Relaxed structures: Zr3Ti2TaN6

In Zr3Ti2TaN6, one N atom in 18 (site 2 of 2) was replaced by O or P. All runs used one cell of 36 atoms, in which the atoms and the lattice relaxed.

O substituting for N (site 2 of 2) in Zr3Ti2TaN6 (C2/m), 1 in 18, relaxed in r2SCAN:
36
Lattice="0.8957 -4.7161 5.1325 0.8942 4.7153 5.132 -7.2669 0.0008 5.1192" pbc="T T T"
N -1.797 0.004 1.365
Ti -0.912 1.545 2.57
N 0.002 -0.01 3.778
Zr -1.842 0.011 5.118
Zr 0.895 1.6 5.135
Zr -1.821 3.131 5.144
Zr 0.858 -1.587 5.2
Zr -4.519 1.535 5.172
N -3.655 -3.101 6.529
N -6.356 -1.588 6.523
N -0.927 -1.588 6.493
N -3.625 -0.021 6.523
N -6.386 1.608 6.484
N -0.928 1.582 6.502
N -3.658 3.124 6.493
Ti -2.623 -1.574 7.609
Ta -5.511 0.091 7.597
Ta -0.017 0.02 7.695
Ti -2.738 1.57 7.687
Ti -5.449 3.148 7.698
Ti -0.013 3.149 7.683
N -1.841 -3.114 8.881
O -4.567 -1.562 8.91
N 0.883 -1.581 8.885
N -1.857 -0.022 8.886
N -4.552 1.56 8.884
N 0.908 1.593 8.902
N -1.829 3.134 8.882
Zr -3.616 0.044 10.302
Zr -0.95 1.568 10.25
Zr -3.656 3.131 10.27
Zr -6.37 4.705 10.253
N -5.456 -0.01 11.604
Ti -4.613 1.464 12.743
Ta -1.851 0.004 12.804
N -3.672 0.018 14.021

O substituting for N (site 2 of 2) in Zr3Ti2TaN6 (C2/m), 1 in 18, relaxed in PBEsol:
36
Lattice="0.8874 -4.6813 5.1005 0.8872 4.6812 5.1005 -7.2147 0.0002 5.0892" pbc="T T T"
N -1.785 0 1.356
Ti -0.9 -1.555 2.544
Ti -0.907 1.538 2.555
N -0.011 -0.01 3.752
Zr -1.823 0.009 5.088
Zr -4.489 1.534 5.134
Zr -1.813 3.11 5.103
Zr 0.857 -1.573 5.16
N -3.631 -3.086 6.481
N -6.314 -1.576 6.476
N -0.92 -1.578 6.455
N -3.602 -0.015 6.477
N -6.338 1.59 6.451
N -0.924 1.577 6.462
N -3.627 3.102 6.46
Ti -2.614 -1.559 7.573
Ta -5.468 0.083 7.576
Ti -2.722 1.554 7.643
Ta -0.019 0.016 7.651
Ti -5.411 3.126 7.65
N -1.827 -3.092 8.827
O -4.53 -1.562 8.836
N 0.881 -1.573 8.832
N -1.849 -0.015 8.831
N -4.515 1.564 8.831
N 0.899 1.586 8.844
N -1.817 3.108 8.827
Zr -3.601 0.034 10.231
Zr -6.326 1.579 10.189
Zr -0.939 1.56 10.186
Zr -3.629 3.109 10.204
Zr -6.327 4.676 10.188
N -5.417 -0.009 11.542
Ta -1.838 0.004 12.738
Ti -4.58 1.46 12.677
N -3.651 0.012 13.938

P substituting for N (site 2 of 2) in Zr3Ti2TaN6 (C2/m), 1 in 18, relaxed in r2SCAN:
36
Lattice="0.9064 -4.7691 5.1769 0.9021 4.7553 5.1649 -7.3462 -0.0032 5.1585" pbc="T T T"
N -1.827 0.01 1.364
Ta -3.671 -0.003 2.578
Ti -0.932 1.557 2.577
N -0.043 0.017 3.782
Zr -4.598 -1.61 5.211
Zr -1.833 -0.003 5.157
Zr 0.891 1.605 5.151
Zr -1.847 3.152 5.193
Zr 0.826 -1.591 5.253
Zr -4.543 1.501 5.274
N -6.481 -1.602 6.515
N -0.935 -1.628 6.535
N -0.94 1.593 6.548
N -3.64 -3.161 6.568
N -3.608 -0.03 6.562
N -3.686 3.159 6.563
Ti -2.588 -1.542 7.676
Ta -0.032 0.002 7.734
Ta -5.605 0.114 7.678
Ti -5.494 3.166 7.75
Ti -0.017 3.181 7.727
Ti -2.766 1.579 7.758
P -4.579 -1.65 8.904
N -1.818 -3.186 8.976
N 0.887 -1.595 8.959
N -1.833 -0.003 8.982
N -4.605 1.616 8.961
N 0.876 1.573 8.952
N -1.86 3.166 8.966
Zr 1.807 -0.014 10.335
Zr -0.941 1.586 10.316
Zr -3.652 0.06 10.402
N -5.581 -3.122 11.689
N -5.539 -0.045 11.674
Ti -4.748 1.425 12.846
N -3.711 -0.053 14.139

P substituting for N (site 2 of 2) in Zr3Ti2TaN6 (C2/m), 1 in 18, relaxed in PBEsol:
36
Lattice="0.899 -4.7347 5.1454 0.895 4.721 5.1334 -7.2912 -0.0034 5.1278" pbc="T T T"
N -1.812 0.008 1.36
Ta -3.641 -0.001 2.568
Ti -0.923 1.554 2.563
N -0.046 0.016 3.758
Zr -1.822 -0.003 5.129
Zr 0.885 1.592 5.123
Zr -4.561 -1.596 5.17
Zr 0.817 -1.583 5.207
Zr -4.505 1.492 5.242
Zr -1.833 3.133 5.151
N -3.622 -3.13 6.535
N -6.426 -1.587 6.482
N -0.922 -1.612 6.494
N -3.59 -0.033 6.532
N -0.935 1.585 6.508
N -3.656 3.134 6.525
Ti -2.564 -1.539 7.629
Ta -5.566 0.121 7.639
Ta -0.028 -0.001 7.696
Ti -2.742 1.564 7.713
Ti -5.466 3.148 7.701
Ti -0.027 3.156 7.683
P -4.539 -1.642 8.843
N -1.807 -3.16 8.92
N 0.885 -1.591 8.904
N -1.829 -0.001 8.924
N -4.57 1.605 8.906
N 0.871 1.568 8.894
N -1.841 3.137 8.909
Zr 1.787 -0.013 10.269
Zr -3.624 0.057 10.341
Zr -0.936 1.572 10.259
N -5.537 -3.1 11.613
N -5.501 -0.049 11.598
Ti -4.703 1.403 12.769
N -3.687 -0.047 14.054
